Crystal record: TaMo3N4 (P2/m)

The starting structure is that of MoN (P6_3/mmc), with 1/4 of the Mo replaced by Ta in one ordered arrangement.

Method
The geometry is from r2SCAN (VASP, 520 eV cutoff) under symmetry constraints. Values from PBE (Quantum ESPRESSO) and the machine-learned potential PET-OMAD-S follow a separate relaxation.

Computing times, on virtual CPUs of a shared server
Method | k-points | One run
r2SCAN (VASP) | 8×13×7 | not given
r2SCAN (GPAW) | 8×13×7 | 8 min on 8 CPUs
PBE (Quantum ESPRESSO) | 8×13×7 | not given
revTPSS (VASP) | 8×13×7 | not given
PET-OMAD-S | n/a | under 1 s on 1 CPU
One run is the wall time to compute the 8-atom cell from scratch, at fixed geometry with those k-points, plus any analysis of its bands, orbitals and charges, which differs between methods.

The density of states is a broadened average over interpolated bands, and can be 20% or more from the value at the Fermi level itself. The k-mesh alone can make changes of about 3% in the density of states, so its trend here is hardly resolved.

Structure
{"space_group": "P2/m (No. 10)", "abc_angstrom": [4.95, 2.885, 5.72], "angles": [90, 90.19, 90], "sites": [["N", "2n", 0.1658, 0.5, 0.251], ["N", "2m", 0.663, 0, 0.2506], ["Mo", "1a", 0, 0, 0], ["Mo", "1c", 0, 0, 0.5], ["Mo", "1h", 0.5, 0.5, 0.5], ["Ta", "1e", 0.5, 0.5, 0]]}

Properties
Method | Formation energy (eV/atom) | Volume per atom (Å³) | Bulk modulus (GPa) | Density of states at E_F (states/eV per atom)
r2SCAN | −0.672 | 10.21 | n/a | 0.47
PBE | −0.562 | 10.28 | n/a | 0.49
PET-OMAD-S | −0.760 | 10.00 | 340 | n/a

It has no band gap in r2SCAN, and the states at the Fermi level are mainly Mo d.

Stability
At 0 K, PET-OMAD-S finds it unstable, with imaginary vibration at the zone centre (down to 150i cm⁻¹).